Relaxed structures: In8Se5S3

In a sheet of In8Se5S3, a fraction x of the In atoms was replaced by Ga. Every composition used one cell of 16 atoms with 8 of these sites, and the atoms and the in-plane lattice relaxed.

A sheet of In8Se5S3, relaxed in PBE (GPAW):
16
Lattice="13.8727 0 0 0 4.0083 0 0 0 18.4722" pbc="T T F"
Se 1.146 2.004 6.486
Se 8.085 2.004 6.542
S 4.622 0 6.693
S 11.545 0 6.713
In 6.903 0 7.847
In 13.854 0 7.808
In 3.473 2.004 7.806
In 10.417 2.004 7.849
In 0.027 0 10.624
In 3.428 2.004 10.622
In 6.906 0 10.663
In 10.418 2.004 10.667
S 1.147 2.004 11.756
Se 4.567 0 11.953
Se 11.601 0 11.967
Se 8.086 2.004 11.964

A sheet of In6Ga2Se5S3, relaxed in PBE (GPAW):
16
Lattice="13.6743 0 0 0 3.9367 0 0 0 18.3341" pbc="T T F"
Se 1.269 1.968 6.46
Se 7.973 1.968 6.467
S 11.389 0 6.725
S 4.423 0 6.804
In 0.042 0 7.763
In 6.785 0 7.789
Ga 3.384 1.968 7.782
In 10.247 1.968 7.902
In 3.364 1.968 10.45
In 0.023 0 10.556
In 6.859 0 10.581
Ga 10.227 1.968 10.574
Se 11.305 0 11.725
S 1.138 1.968 11.717
Se 4.508 0 11.825
Se 8.097 1.968 11.864

A sheet of In4Ga4Se5S3, relaxed in PBE (GPAW):
16
Lattice="13.4436 0 0 0 3.8553 0 0 0 18.1818" pbc="T T F"
Se 1.176 1.928 6.456
Se 7.895 1.928 6.515
S 4.424 0 6.689
S 11.134 0 6.704
Ga 3.351 1.928 7.656
Ga 10.081 1.928 7.693
In 6.697 0 7.899
In 13.437 0 7.852
In 3.331 1.928 10.302
In 10.109 1.928 10.34
Ga 0.009 0 10.501
Ga 6.669 0 10.548
S 1.059 1.928 11.483
Se 4.479 0 11.714
Se 11.302 0 11.722
Se 7.786 1.928 11.683

A sheet of InGa7Se5S3, relaxed in PBE (GPAW):
16
Lattice="13.113 0 0 0 3.7815 0 0 0 17.9533" pbc="T T F"
Se 1.056 1.891 6.489
S 4.395 0 6.603
Se 7.633 1.891 6.594
S 10.919 0 6.705
Ga 3.301 1.891 7.597
Ga 13.084 0 7.727
Ga 6.493 0 7.772
Ga 9.864 1.891 7.751
Ga 13.099 0 10.216
In 3.273 1.891 10.221
Ga 9.856 1.891 10.222
Ga 6.522 0 10.266
S 0.971 1.891 11.296
Se 10.934 0 11.426
Se 7.675 1.891 11.404
Se 4.444 0 11.628

A sheet of Ga8Se5S3, relaxed in PBE (GPAW):
16
Lattice="12.9953 0 0 0 3.7565 0 0 0 17.8772" pbc="T T F"
Se 1.074 1.878 6.467
Se 7.573 1.878 6.525
S 4.329 0 6.658
S 10.817 0 6.675
Ga 6.459 0 7.725
Ga 12.974 0 7.685
Ga 3.258 1.878 7.691
Ga 9.766 1.878 7.729
Ga 0.031 0 10.161
Ga 6.465 0 10.202
Ga 3.204 1.878 10.167
Ga 9.763 1.878 10.207
S 1.075 1.878 11.209
Se 4.273 0 11.395
Se 10.872 0 11.406
Se 7.574 1.878 11.4
